Relaxed structures: Pt4CuAl3

Films of Pt4CuAl3 with (100) faces were cut to different thicknesses. Each has the bulk's composition, and bare surfaces. Indices refer to the conventional cell of the ordered crystal (I4/mmm). On the tetragonal axes of the simpler crystal in which Al and Cu aren't told apart, (100) is of the type {110}. The in-plane lattice was held at the bulk's, and all atoms relaxed.

Pt4CuAl3 (started in Fmmm), relaxed in PBEsol (doubtful: it relaxed to a cell whose proportions differ from the given one's by over 8%):
{"group": "I4/mmm", "cell": {"a": 3.97, "c": 14.133}, "sites": [["Al", "2b", 0, 0, 0.5], ["Al", "4e", 0, 0, 0.2473], ["Cu", "2a", 0, 0, 0], ["Pt", "8g", 0, 0.5, 0.1281]]}

The (100) surface of Pt4CuAl3 (Fmmm), 4.0 Å film, relaxed in r2SCAN:
16
Lattice="3.987 0.0007 0 -0.0042 14.1347 0 0 0 14.9844" pbc="T T F"
Al 1.993 3.363 6.354
Pt -0.001 4.867 6.373
Cu 1.992 7.059 6.373
Pt -0.003 9.271 6.37
Al 1.991 10.774 6.355
Pt 0 1.751 6.709
Pt -0.003 12.39 6.715
Al 1.994 -0.001 7.053
Al -0.002 7.066 7.932
Pt 1.993 5.314 8.276
Pt 1.991 8.81 8.269
Cu 0 0.005 8.611
Pt 1.993 2.198 8.611
Al -0.001 3.702 8.63
Al -0.003 10.425 8.629
Pt 1.991 11.929 8.614

The (100) surface of Pt4CuAl3 (Fmmm), 4.0 Å film, relaxed in PBEsol:
16
Lattice="3.9698 0.0007 0 -0.004 14.1315 0 0 0 14.9844" pbc="T T F"
Al 1.984 3.385 6.329
Al 1.982 10.746 6.33
Pt -0.001 4.91 6.404
Cu 1.983 7.063 6.423
Pt -0.002 9.221 6.403
Pt 0 1.785 6.694
Pt -0.003 12.346 6.696
Al 1.981 14.13 7.004
Al -0.002 7.065 7.981
Pt 1.984 5.278 8.29
Pt 1.983 8.849 8.288
Cu 0 0.001 8.561
Pt 1.984 2.154 8.58
Pt 1.982 11.974 8.581
Al -0.001 3.678 8.655
Al -0.003 10.449 8.655

The (100) surface of Pt4CuAl3 (Fmmm), 5.9 Å film, relaxed in r2SCAN:
24
Lattice="3.987 0.0007 0 -0.0042 14.1347 0 0 0 16.9671" pbc="T T F"
Al 1.993 3.442 6.317
Al 1.991 10.69 6.318
Pt 0 1.68 6.5
Pt -0.003 12.45 6.5
Al 1.99 14.133 6.458
Pt -0.001 4.952 6.576
Cu 1.992 7.066 6.607
Pt -0.003 9.179 6.577
Pt 1.994 1.855 8.483
Al 0 3.396 8.483
Pt 1.993 5.299 8.483
Al -0.002 7.066 8.484
Pt 1.991 8.833 8.484
Al -0.003 10.735 8.484
Pt 1.99 12.277 8.484
Cu -0.004 14.133 8.484
Pt -0.001 4.952 10.39
Cu 1.992 7.066 10.36
Pt -0.003 9.179 10.391
Pt 0 1.681 10.467
Pt -0.003 12.451 10.467
Al 1.99 14.134 10.509
Al 1.993 3.441 10.65
Al 1.991 10.69 10.65

The (100) surface of Pt4CuAl3 (Fmmm), 5.9 Å film, relaxed in PBEsol:
24
Lattice="3.9698 0.0007 0 -0.004 14.1315 0 0 0 16.9671" pbc="T T F"
Al 1.985 3.468 6.305
Al 1.982 10.661 6.304
Pt 0 1.719 6.523
Pt -0.003 12.409 6.523
Al 1.981 14.13 6.494
Pt -0.001 5.021 6.591
Cu 1.983 7.064 6.624
Pt -0.002 9.107 6.59
Pt 1.985 1.859 8.484
Al 0 3.423 8.484
Pt 1.984 5.258 8.484
Al -0.002 7.064 8.484
Pt 1.983 8.871 8.483
Al -0.003 10.705 8.483
Pt 1.982 12.27 8.483
Cu -0.004 14.13 8.484
Cu 1.983 7.065 10.343
Pt 0 1.719 10.444
Pt -0.001 5.021 10.377
Pt -0.002 9.107 10.376
Pt -0.003 12.409 10.444
Al 1.981 14.13 10.473
Al 1.985 3.468 10.663
Al 1.982 10.661 10.663

The (100) surface of Pt4CuAl3 (Fmmm), 7.9 Å film, relaxed in r2SCAN:
32
Lattice="3.987 0.0007 0 -0.0042 14.1347 0 0 0 18.9497" pbc="T T F"
Al 1.993 3.194 6.336
Al 1.991 10.938 6.336
Pt -0.001 4.73 6.445
Cu 1.992 7.066 6.379
Pt -0.002 9.401 6.444
Al 1.99 14.133 6.408
Pt 0 1.543 6.651
Pt -0.003 12.588 6.651
Al -0.002 7.065 8.019
Pt 1.993 5.327 8.275
Pt 1.991 8.804 8.275
Al 0 3.363 8.487
Al -0.003 10.767 8.487
Pt 1.994 1.799 8.711
Pt 1.99 12.331 8.711
Cu -0.004 14.132 8.72
Pt -0.001 5.264 10.239
Cu 1.992 7.065 10.23
Pt -0.002 8.866 10.239
Al 1.993 3.7 10.462
Al 1.991 10.431 10.462
Pt 0 1.737 10.675
Pt -0.003 12.394 10.675
Al 1.99 14.133 10.931
Pt 1.992 5.521 12.299
Pt 1.992 8.61 12.299
Pt 1.993 2.333 12.505
Al -0.001 7.065 12.542
Pt 1.991 11.797 12.506
Al -0.001 3.869 12.613
Al -0.002 10.26 12.614
Cu -0.003 14.132 12.57

The (100) surface of Pt4CuAl3 (Fmmm), 7.9 Å film, relaxed in PBEsol:
32
Lattice="3.9698 0.0007 0 -0.004 14.1315 0 0 0 18.9497" pbc="T T F"
Al 1.985 3.232 6.329
Al 1.982 10.896 6.329
Cu 1.983 7.064 6.43
Al 1.981 14.129 6.444
Pt -0.001 4.811 6.471
Pt -0.002 9.316 6.47
Pt 0 1.568 6.664
Pt -0.003 12.559 6.664
Al -0.001 7.064 8.079
Pt 1.984 5.293 8.308
Pt 1.983 8.835 8.308
Al 0 3.381 8.482
Al -0.003 10.746 8.482
Pt 1.985 1.787 8.695
Pt 1.982 12.34 8.695
Cu -0.003 14.129 8.711
Cu 1.984 7.064 10.239
Pt -0.001 5.274 10.255
Pt -0.002 8.853 10.255
Al 1.984 3.68 10.467
Al 1.983 10.448 10.468
Pt 0 1.769 10.642
Pt -0.003 12.358 10.641
Al 1.982 14.129 10.871
Pt 1.984 5.494 12.286
Pt 1.983 8.634 12.286
Pt 1.985 2.25 12.479
Al -0.001 7.064 12.506
Pt 1.982 11.877 12.479
Cu -0.003 14.129 12.52
Al -0.001 3.83 12.621
Al -0.002 10.297 12.621

The (100) surface of Pt4CuAl3 (Fmmm), 9.9 Å film, relaxed in r2SCAN:
40
Lattice="3.987 0.0007 0 -0.0042 14.1347 0 0 0 20.9323" pbc="T T F"
Al 1.993 3.439 6.221
Al 1.991 10.691 6.221
Pt 0 1.82 6.512
Pt -0.001 4.971 6.532
Cu 1.992 7.065 6.528
Pt -0.002 9.158 6.532
Pt -0.003 12.309 6.512
Al 1.99 14.132 6.532
Al -0.001 7.065 8.243
Cu -0.003 14.132 8.4
Pt 1.994 1.825 8.528
Al 0 3.464 8.46
Pt 1.993 5.303 8.48
Pt 1.991 8.827 8.48
Al -0.003 10.665 8.46
Pt 1.991 12.305 8.528
Pt 0 1.757 10.466
Al 1.993 3.608 10.466
Pt -0.001 5.258 10.466
Cu 1.992 7.065 10.466
Pt -0.002 8.871 10.466
Al 1.991 10.522 10.466
Pt -0.003 12.373 10.466
Al 1.99 14.132 10.466
Pt 1.994 1.825 12.405
Pt 1.991 12.305 12.405
Al 0 3.464 12.473
Pt 1.993 5.303 12.452
Pt 1.991 8.827 12.452
Al -0.003 10.665 12.473
Cu -0.003 14.132 12.532
Al -0.001 7.065 12.689
Pt 0 1.82 14.42
Pt -0.001 4.971 14.401
Cu 1.992 7.065 14.405
Pt -0.002 9.158 14.401
Pt -0.003 12.309 14.42
Al 1.99 14.132 14.4
Al 1.993 3.439 14.712
Al 1.991 10.691 14.712

The (100) surface of Pt4CuAl3 (Fmmm), 9.9 Å film, relaxed in PBEsol:
40
Lattice="3.9698 0.0007 0 -0.004 14.1315 0 0 0 20.9323" pbc="T T F"
Al 1.985 3.464 6.227
Al 1.983 10.663 6.227
Pt 0 1.833 6.535
Pt -0.003 12.293 6.535
Al 1.982 14.129 6.546
Pt -0.001 5.016 6.557
Cu 1.984 7.063 6.555
Pt -0.002 9.11 6.557
Al -0.001 7.063 8.288
Cu -0.003 14.129 8.411
Pt 1.985 1.815 8.534
Al 0 3.472 8.467
Pt 1.984 5.283 8.493
Pt 1.983 8.844 8.492
Al -0.002 10.654 8.467
Pt 1.982 12.312 8.534
Pt 0 1.761 10.466
Al 1.985 3.599 10.466
Pt -0.001 5.282 10.466
Cu 1.984 7.063 10.466
Pt -0.002 8.844 10.466
Al 1.983 10.528 10.466
Pt -0.003 12.365 10.466
Al 1.982 14.129 10.466
Pt 1.985 1.815 12.398
Pt 1.984 5.283 12.44
Pt 1.983 8.844 12.44
Pt 1.982 12.312 12.398
Al 0 3.472 12.465
Al -0.002 10.654 12.465
Cu -0.003 14.129 12.522
Al -0.001 7.063 12.644
Pt 0 1.833 14.398
Pt -0.001 5.016 14.375
Cu 1.984 7.063 14.378
Pt -0.002 9.11 14.375
Pt -0.003 12.293 14.398
Al 1.982 14.129 14.386
Al 1.985 3.464 14.705
Al 1.983 10.663 14.705
